Relaxed structures: Ti3MoAl8

A uniaxial stress strained Ti3MoAl8 along [100]. Positive strain is tensile. Indices refer to the conventional cell of the ordered crystal (Amm2). The atoms and the rest of the lattice relaxed, so that the only stress is the imposed one.

Ti3MoAl8 (Amm2), -1.5% uniaxial strain along [100], relaxed in r2SCAN (VASP):
{"group": "Amm2", "cell": {"a": 7.769, "b": 3.907, "c": 12.149}, "sites": [["Al", "2a", 0, 0, 0.5002], ["Al", "2b", 0.5, 0, 0.5001], ["Al", "4c", 0.2498, 0, 0.0001], ["Al", "4c", 0.2514, 0, 0.6744], ["Al", "4c", 0.2526, 0, 0.3268], ["Mo", "2b", 0.5, 0, 0.1502], ["Ti", "2a", 0, 0, 0.1562], ["Ti", "2a", 0, 0, 0.8436], ["Ti", "2b", 0.5, 0, 0.8472]]}

Ti3MoAl8 (Amm2), -1.5% uniaxial strain along [100], relaxed in PBEsol (GPAW):
{"group": "Amm2", "cell": {"a": 7.747, "b": 3.908, "c": 12.126}, "sites": [["Al", "2a", 0, 0, 0.5004], ["Al", "2b", 0.5, 0, 0.5002], ["Al", "4c", 0.2496, 0, 0.0001], ["Al", "4c", 0.2519, 0, 0.6746], ["Al", "4c", 0.2528, 0, 0.3263], ["Mo", "2b", 0.5, 0, 0.1502], ["Ti", "2a", 0, 0, 0.1563], ["Ti", "2a", 0, 0, 0.8437], ["Ti", "2b", 0.5, 0, 0.8471]]}

Ti3MoAl8 (Amm2), -0.75% uniaxial strain along [100], relaxed in r2SCAN (VASP):
{"group": "Amm2", "cell": {"a": 7.829, "b": 3.898, "c": 12.126}, "sites": [["Al", "2a", 0, 0, 0.5002], ["Al", "2b", 0.5, 0, 0.5002], ["Al", "4c", 0.2499, 0, 0.0002], ["Al", "4c", 0.2515, 0, 0.6742], ["Al", "4c", 0.2527, 0, 0.3269], ["Mo", "2b", 0.5, 0, 0.1505], ["Ti", "2a", 0, 0, 0.1564], ["Ti", "2a", 0, 0, 0.8433], ["Ti", "2b", 0.5, 0, 0.847]]}

Ti3MoAl8 (Amm2), -0.75% uniaxial strain along [100], relaxed in PBEsol (GPAW):
{"group": "Amm2", "cell": {"a": 7.806, "b": 3.897, "c": 12.103}, "sites": [["Al", "2a", 0, 0, 0.5004], ["Al", "2b", 0.5, 0, 0.5003], ["Al", "4c", 0.2497, 0, 0.0002], ["Al", "4c", 0.2518, 0, 0.6744], ["Al", "4c", 0.2528, 0, 0.3265], ["Mo", "2b", 0.5, 0, 0.1504], ["Ti", "2a", 0, 0, 0.1565], ["Ti", "2a", 0, 0, 0.8434], ["Ti", "2b", 0.5, 0, 0.8469]]}

Ti3MoAl8 (Amm2), +0.75% uniaxial strain along [100], relaxed in r2SCAN (VASP):
{"group": "Amm2", "cell": {"a": 7.947, "b": 3.88, "c": 12.082}, "sites": [["Al", "2a", 0, 0, 0.5002], ["Al", "2b", 0.5, 0, 0.5004], ["Al", "4c", 0.2503, 0, 0.0002], ["Al", "4c", 0.2516, 0, 0.6738], ["Al", "4c", 0.2527, 0, 0.3272], ["Mo", "2b", 0.5, 0, 0.1511], ["Ti", "2a", 0, 0, 0.1568], ["Ti", "2a", 0, 0, 0.8426], ["Ti", "2b", 0.5, 0, 0.8464]]}

Ti3MoAl8 (Amm2), +0.75% uniaxial strain along [100], relaxed in PBEsol (GPAW):
{"group": "Amm2", "cell": {"a": 7.924, "b": 3.878, "c": 12.058}, "sites": [["Al", "2a", 0, 0, 0.5003], ["Al", "2b", 0.5, 0, 0.5004], ["Al", "4c", 0.25, 0, 0.0003], ["Al", "4c", 0.2518, 0, 0.674], ["Al", "4c", 0.2528, 0, 0.3267], ["Mo", "2b", 0.5, 0, 0.1511], ["Ti", "2a", 0, 0, 0.157], ["Ti", "2a", 0, 0, 0.8428], ["Ti", "2b", 0.5, 0, 0.8462]]}

Ti3MoAl8 (Amm2), +1.5% uniaxial strain along [100], relaxed in r2SCAN (VASP):
{"group": "Amm2", "cell": {"a": 8.006, "b": 3.871, "c": 12.059}, "sites": [["Al", "2a", 0, 0, 0.5002], ["Al", "2b", 0.5, 0, 0.5005], ["Al", "4c", 0.2504, 0, 0.0003], ["Al", "4c", 0.2517, 0, 0.6736], ["Al", "4c", 0.2527, 0, 0.3273], ["Mo", "2b", 0.5, 0, 0.1515], ["Ti", "2a", 0, 0, 0.1571], ["Ti", "2a", 0, 0, 0.8423], ["Ti", "2b", 0.5, 0, 0.846]]}

Ti3MoAl8 (Amm2), +1.5% uniaxial strain along [100], relaxed in PBEsol (GPAW):
{"group": "Amm2", "cell": {"a": 7.983, "b": 3.869, "c": 12.036}, "sites": [["Al", "2a", 0, 0, 0.5003], ["Al", "2b", 0.5, 0, 0.5005], ["Al", "4c", 0.2502, 0, 0.0004], ["Al", "4c", 0.2518, 0, 0.6738], ["Al", "4c", 0.2528, 0, 0.3269], ["Mo", "2b", 0.5, 0, 0.1515], ["Ti", "2a", 0, 0, 0.1573], ["Ti", "2a", 0, 0, 0.8424], ["Ti", "2b", 0.5, 0, 0.8458]]}

Ti3MoAl8 (Amm2), +1.5% uniaxial strain along [100], other dimensions held, relaxed in r2SCAN (VASP):
{"group": "Amm2", "cell": {"a": 8.006, "b": 3.889, "c": 12.103}, "sites": [["Al", "2a", 0, 0, 0.5002], ["Al", "2b", 0.5, 0, 0.5005], ["Al", "4c", 0.2504, 0, 0.0003], ["Al", "4c", 0.2518, 0, 0.6738], ["Al", "4c", 0.2528, 0, 0.3271], ["Mo", "2b", 0.5, 0, 0.1511], ["Ti", "2a", 0, 0, 0.1569], ["Ti", "2a", 0, 0, 0.8425], ["Ti", "2b", 0.5, 0, 0.8463]]}

Ti3MoAl8 (Amm2), +1.5% uniaxial strain along [100], other dimensions held, relaxed in PBEsol (GPAW):
{"group": "Amm2", "cell": {"a": 7.983, "b": 3.887, "c": 12.081}, "sites": [["Al", "2a", 0, 0, 0.5003], ["Al", "2b", 0.5, 0, 0.5005], ["Al", "4c", 0.2502, 0, 0.0004], ["Al", "4c", 0.252, 0, 0.674], ["Al", "4c", 0.2529, 0, 0.3267], ["Mo", "2b", 0.5, 0, 0.1511], ["Ti", "2a", 0, 0, 0.1571], ["Ti", "2a", 0, 0, 0.8426], ["Ti", "2b", 0.5, 0, 0.8461]]}
